Crystal record: DyTiFe11C (Imm2)

The starting structure is Materials Project mp-1225715.

Method
VASP relaxed the atoms and the lattice in PBE, with PBE PAW potentials (C, Ti_pv, Fe_pv, Dy_3), a 520 eV cutoff, Gaussian smearing of 0.1 eV and 6×6×6 k-points along the computed cell's own vectors. The spins are collinear and spin–orbit coupling is left out, so no moment has an orbital part. An atom's moment is the part within a sphere round it, so the atoms' moments needn't add up to the cell's. In a test, such moments on V to Ni lay typically 0.2 to 0.4 μB from measured ordered moments. In a test, a search of spin orders like the one below ended with antiparallel spins for three in four known antiferromagnets, and with parallel ones for seven in eight ferromagnets.

Computing times, on virtual CPUs of a shared Intel Xeon server
Method | k-points | Work | Runs | Total CPU time
PBE (VASP) | 6×6×6 | 1 cell of 14 atoms, relaxed | 5 | 67 h
A total includes any relaxation, mostly from another method's geometry, and further runs for band edges, spin states, other properties or references, whose cells and meshes can differ.

The 4f electrons of Dy are frozen in the core, as in Dy³⁺, so no computed moment includes theirs. By Hund's rules the free ion has 10 μB, from spin and orbit together, and a crystal's field can lower that. The PBE formation energy is against the pure elements, each relaxed by the same method, and has no fitted corrections. In a test on known compounds, such values lay typically 0.05 eV per atom from measured enthalpies, and over 0.18 in one case of ten. It doesn't show whether the crystal is stable against other compounds.

Structure
The crystal is orthorhombic (Imm2). Its 14-atom cell in fractional coordinates:
a, b, c = 6.479, 6.479, 6.479 Å; α, β, γ = 136.3°, 97.61°, 98.31°
C 0.9983 0.4983 0.5
Ti 0.367 0.367 0
Fe 0.7752 0.2752 0.5
Fe 0.2224 0.7224 0.5
Fe 0.2223 0.5023 0.72
Fe 0.7823 0.5023 0.28
Fe 0.5006 0.9988 0.001
Fe 0.5006 0.4996 0.5018
Fe 0.9978 0.9988 0.4982
Fe 0.9978 0.4996 0.999
Fe 0.6436 0.6436 0
Fe 0.6415 0.0001 0.6414
Fe 0.3587 0.0001 0.3586
Dy 0.9921 0.9921 0

Spin moments in μB, without the 4f electrons of Dy, in the same order of atoms:
PBE: −0.13 −0.84 1.80 1.75 1.78 1.78 2.22 2.22 2.22 2.22 2.25 2.56 2.56 −0.38

Results
Property | Method and value
Net spin moment of the 14-atom cell, without the 4f electrons of Dy | PBE gives 21.43 μB
Formation energy | PBE gives −0.097 eV/atom
Volume | PBE gives 12.45 Å³ per atom

In PBE the state given has antiparallel spins that don't cancel, and no gap or one of under 0.1 eV. Its spins started with sizes of 3 μB on Fe. The crystal was first relaxed from a start with parallel spins, and two other patterns of signs were then tried at that geometry. The first state is the one given. The nearest other had antiparallel spins that cancel, and lay 122 meV per atom of Fe above it. An order that wasn't tried may lie lower. The relaxation kept the symmetry of the atoms and their starting spins. Any distortions of under 0.02 Å were then averaged out.